Orthorhombic Ni2Co5Ru3 from first principles

This crystal was modelled from NiCu4 (I4/mmm) by replacing Cu by Ru, then replacing 62.5% of the Ru by Co in an ordered pattern.

Structure relaxed by PBEsol in the program VASP. Also run on that structure: r2SCAN (VASP). Relaxed separately: the machine-learned potential SevenNet-l3i5.

Computing times, on virtual CPUs of a shared Intel Xeon server
Method | k-points | One run
PBEsol (VASP) | 9×9×9 | 3.8 min on 16 CPUs
r2SCAN (VASP) | 9×9×9 | 13 min on 12 CPUs
mTASK (VASP) | 9×9×9 | 53 min on 12 CPUs
SevenNet-l3i5 | n/a | 1.3 s on 1 CPU
One run is the wall time to compute the 10-atom cell from scratch, at fixed geometry with those k-points, plus any analysis of its bands, orbitals and charges, which differs between methods.

The density of states is a broadened average over interpolated bands, and can be 20% or more from the value at the Fermi level itself. The spins were started parallel, and another order may lie lower.

The crystal is orthorhombic (Amm2). Its primitive cell in JSON:
{"lattice_angstrom": [[2.5085, 2.5085, 0.0], [2.512, -2.512, 0.0], [-1.2543, -1.2543, -8.8987]], "species": ["Ni", "Ni", "Ru", "Ru", "Ru", "Co", "Co", "Co", "Co", "Co"], "fractional": [[0.998, 0.0, 0.996], [0.4964, 0.5, 0.9928], [0.803, 0.0, 0.6059], [0.6999, 0.5, 0.3999], [0.0986, 0.5, 0.1971], [0.3045, 0.5, 0.6091], [0.1992, 0.0, 0.3983], [0.5978, 0.0, 0.1957], [0.9015, 0.5, 0.803], [0.4011, 0.0, 0.8021]]}

Property | PBEsol | SevenNet-l3i5 | r2SCAN
Formation energy (eV/atom) | 0.116 | 0.098 | n/a
Spin moment per atom (μB) | 0.62 | n/a | 1.12
Volume per atom (Å³) | 11.22 | 11.68 | n/a
Bulk modulus (GPa) | n/a | 252 | n/a
Density of states within 0.4 eV of E_F (states/eV per atom) | 1.41 | n/a | 1.07

It has no band gap in PBEsol, and the states at the Fermi level are mainly Co d and Ru d.

At 0 K, SevenNet-l3i5 finds no imaginary vibration in a supercell of 40 atoms. In PBEsol it is unstable against its elements.